Relaxed structures: Cs2KIrBr6

In Cs2KIrBr6, a fraction x of the Cs atoms was replaced by Rb. Every composition used one cell of 10 atoms with 2 of these sites, and the atoms and the lattice relaxed.

Cs2KIrBr6 (Fm-3m), relaxed in AM05 (VASP):
{"group": "Fm-3m", "cell": {"a": 11.274}, "sites": [["Br", "24e", 0, 0, 0.2798], ["Cs", "8c", 0.25, 0.25, 0.25], ["Ir", "4b", 0, 0, 0.5], ["K", "4a", 0, 0, 0]]}

Cs2KIrBr6 (Fm-3m), relaxed in MS-PBEl (VASP):
{"group": "Fm-3m", "cell": {"a": 11.512}, "sites": [["Br", "24e", 0, 0, 0.2822], ["Cs", "8c", 0.25, 0.25, 0.25], ["Ir", "4b", 0, 0, 0.5], ["K", "4a", 0, 0, 0]]}

Cs2KIrBr6 (Fm-3m), relaxed in LAK (VASP):
{"group": "Fm-3m", "cell": {"a": 11.226}, "sites": [["Br", "24e", 0, 0, 0.2743], ["Cs", "8c", 0.25, 0.25, 0.25], ["Ir", "4b", 0, 0, 0.5], ["K", "4a", 0, 0, 0]]}

Cs2KIrBr6 (Fm-3m), relaxed in PBE0-1/3 (VASP):
{"group": "Fm-3m", "cell": {"a": 11.265}, "sites": [["Br", "24e", 0, 0, 0.279], ["Cs", "8c", 0.25, 0.25, 0.25], ["Ir", "4b", 0, 0, 0.5], ["K", "4a", 0, 0, 0]]}

Cs2KIrBr6 (Fm-3m), relaxed in rev-vdW-DF2 (CP2K):
{"group": "Fm-3m", "cell": {"a": 11.187}, "sites": [["Br", "24e", 0, 0, 0.2753], ["Cs", "8c", 0.25, 0.25, 0.25], ["Ir", "4b", 0, 0, 0.5], ["K", "4a", 0, 0, 0]]}

CsRbKIrBr6 (F-43m), unstable to distortion according to a learned potential, relaxed in PBEsol (our DFT code):
{"group": "F-43m", "cell": {"a": 11.039}, "sites": [["Br", "24f", 0, 0, 0.2761], ["Cs", "4c", 0.25, 0.25, 0.25], ["Ir", "4b", 0, 0, 0.5], ["K", "4a", 0, 0, 0], ["Rb", "4d", 0.25, 0.25, 0.75]]}

CsRbKIrBr6 (F-43m), unstable to distortion according to a learned potential, relaxed in r2SCAN (our DFT code):
{"group": "F-43m", "cell": {"a": 11.165}, "sites": [["Br", "24f", 0, 0, 0.2763], ["Cs", "4c", 0.25, 0.25, 0.25], ["Ir", "4b", 0, 0, 0.5], ["K", "4a", 0, 0, 0], ["Rb", "4d", 0.25, 0.25, 0.75]]}

CsRbKIrBr6 (F-43m), unstable to distortion according to a learned potential, relaxed in AM05 (VASP):
{"group": "F-43m", "cell": {"a": 11.225}, "sites": [["Br", "24f", 0, 0, 0.2791], ["Cs", "4c", 0.25, 0.25, 0.25], ["Ir", "4b", 0, 0, 0.5], ["K", "4a", 0, 0, 0], ["Rb", "4d", 0.25, 0.25, 0.75]]}

CsRbKIrBr6 (F-43m), unstable to distortion according to a learned potential, relaxed in MS-PBEl (VASP):
{"group": "F-43m", "cell": {"a": 11.446}, "sites": [["Br", "24f", 0, 0, 0.2812], ["Cs", "4c", 0.25, 0.25, 0.25], ["Ir", "4b", 0, 0, 0.5], ["K", "4a", 0, 0, 0], ["Rb", "4d", 0.25, 0.25, 0.75]]}

CsRbKIrBr6 (F-43m), unstable to distortion according to a learned potential, relaxed in LAK (VASP):
{"group": "F-43m", "cell": {"a": 11.179}, "sites": [["Br", "24f", 0, 0, 0.2738], ["Cs", "4c", 0.25, 0.25, 0.25], ["Ir", "4b", 0, 0, 0.5], ["K", "4a", 0, 0, 0], ["Rb", "4d", 0.25, 0.25, 0.75]]}

CsRbKIrBr6 (F-43m), unstable to distortion according to a learned potential, relaxed in PBE0-1/3 (VASP):
{"group": "F-43m", "cell": {"a": 11.216}, "sites": [["Br", "24f", 0, 0, 0.2783], ["Cs", "4c", 0.25, 0.25, 0.25], ["Ir", "4b", 0, 0, 0.5], ["K", "4a", 0, 0, 0], ["Rb", "4d", 0.25, 0.25, 0.75]]}

CsRbKIrBr6 (F-43m), unstable to distortion according to a learned potential, relaxed in rev-vdW-DF2 (CP2K):
{"group": "F-43m", "cell": {"a": 11.138}, "sites": [["Br", "24f", 0, 0, 0.2747], ["Cs", "4c", 0.25, 0.25, 0.25], ["Ir", "4b", 0, 0, 0.5], ["K", "4a", 0, 0, 0], ["Rb", "4d", 0.25, 0.25, 0.75]]}

Rb2KIrBr6 (Fm-3m), unstable to distortion according to a learned potential, relaxed in PBEsol (our DFT code):
{"group": "Fm-3m", "cell": {"a": 11.0}, "sites": [["Br", "24e", 0, 0, 0.2756], ["Ir", "4b", 0, 0, 0.5], ["K", "4a", 0, 0, 0], ["Rb", "8c", 0.25, 0.25, 0.25]]}

Rb2KIrBr6 (Fm-3m), unstable to distortion according to a learned potential, relaxed in r2SCAN (our DFT code):
{"group": "Fm-3m", "cell": {"a": 11.112}, "sites": [["Br", "24e", 0, 0, 0.2756], ["Ir", "4b", 0, 0, 0.5], ["K", "4a", 0, 0, 0], ["Rb", "8c", 0.25, 0.25, 0.25]]}

Rb2KIrBr6 (Fm-3m), unstable to distortion according to a learned potential, relaxed in AM05 (VASP):
{"group": "Fm-3m", "cell": {"a": 11.174}, "sites": [["Br", "24e", 0, 0, 0.2783], ["Ir", "4b", 0, 0, 0.5], ["K", "4a", 0, 0, 0], ["Rb", "8c", 0.25, 0.25, 0.25]]}

Rb2KIrBr6 (Fm-3m), unstable to distortion according to a learned potential, relaxed in MS-PBEl (VASP):
{"group": "Fm-3m", "cell": {"a": 11.38}, "sites": [["Br", "24e", 0, 0, 0.2803], ["Ir", "4b", 0, 0, 0.5], ["K", "4a", 0, 0, 0], ["Rb", "8c", 0.25, 0.25, 0.25]]}

Rb2KIrBr6 (Fm-3m), unstable to distortion according to a learned potential, relaxed in PBE0-1/3 (VASP):
{"group": "Fm-3m", "cell": {"a": 11.165}, "sites": [["Br", "24e", 0, 0, 0.2776], ["Ir", "4b", 0, 0, 0.5], ["K", "4a", 0, 0, 0], ["Rb", "8c", 0.25, 0.25, 0.25]]}

Rb2KIrBr6 (Fm-3m), unstable to distortion according to a learned potential, relaxed in rev-vdW-DF2 (CP2K):
{"group": "Fm-3m", "cell": {"a": 11.084}, "sites": [["Br", "24e", 0, 0, 0.274], ["Ir", "4b", 0, 0, 0.5], ["K", "4a", 0, 0, 0], ["Rb", "8c", 0.25, 0.25, 0.25]]}
